Relaxed structures: KFe2As2

A uniaxial stress strained KFe2As2 along [110]. Positive strain is tensile. Indices refer to the conventional cell of the ordered crystal (I4/mmm). The atoms and the rest of the lattice relaxed, so that the only stress is the imposed one.

KFe2As2 (I4/mmm), spin-polarized, relaxed in PBE (Quantum ESPRESSO):
{"group": "I4/mmm", "cell": {"a": 3.726, "c": 14.292}, "sites": [["As", "4e", 0, 0, 0.35], ["Fe", "4d", 0, 0.5, 0.25], ["K", "2a", 0, 0, 0]]}

KFe2As2 (I4/mmm), -1.5% uniaxial strain along [110], spin-polarized, relaxed in PBE (Quantum ESPRESSO):
{"group": "Fmmm", "cell": {"a": 5.19, "b": 5.275, "c": 14.39}, "sites": [["As", "8i", 0, 0, 0.3503], ["Fe", "8f", 0.25, 0.25, 0.25], ["K", "4a", 0, 0, 0]]}

KFe2As2 (I4/mmm), -3% uniaxial strain along [110], spin-polarized, relaxed in PBE (Quantum ESPRESSO):
{"group": "Fmmm", "cell": {"a": 5.111, "b": 5.289, "c": 14.525}, "sites": [["As", "8i", 0, 0, 0.3504], ["Fe", "8f", 0.25, 0.25, 0.25], ["K", "4a", 0, 0, 0]]}

KFe2As2 (I4/mmm), -4.5% uniaxial strain along [110], spin-polarized, relaxed in PBE (Quantum ESPRESSO):
{"group": "Fmmm", "cell": {"a": 5.031, "b": 5.288, "c": 14.668}, "sites": [["As", "8i", 0, 0, 0.3507], ["Fe", "8f", 0.25, 0.25, 0.25], ["K", "4a", 0, 0, 0]]}

KFe2As2 (I4/mmm), -4.5% uniaxial strain along [110], other dimensions held, spin-polarized, relaxed in PBE (Quantum ESPRESSO):
{"group": "Fmmm", "cell": {"a": 5.031, "b": 5.269, "c": 14.282}, "sites": [["As", "8i", 0, 0, 0.3528], ["Fe", "8f", 0.25, 0.25, 0.25], ["K", "4a", 0, 0, 0]]}
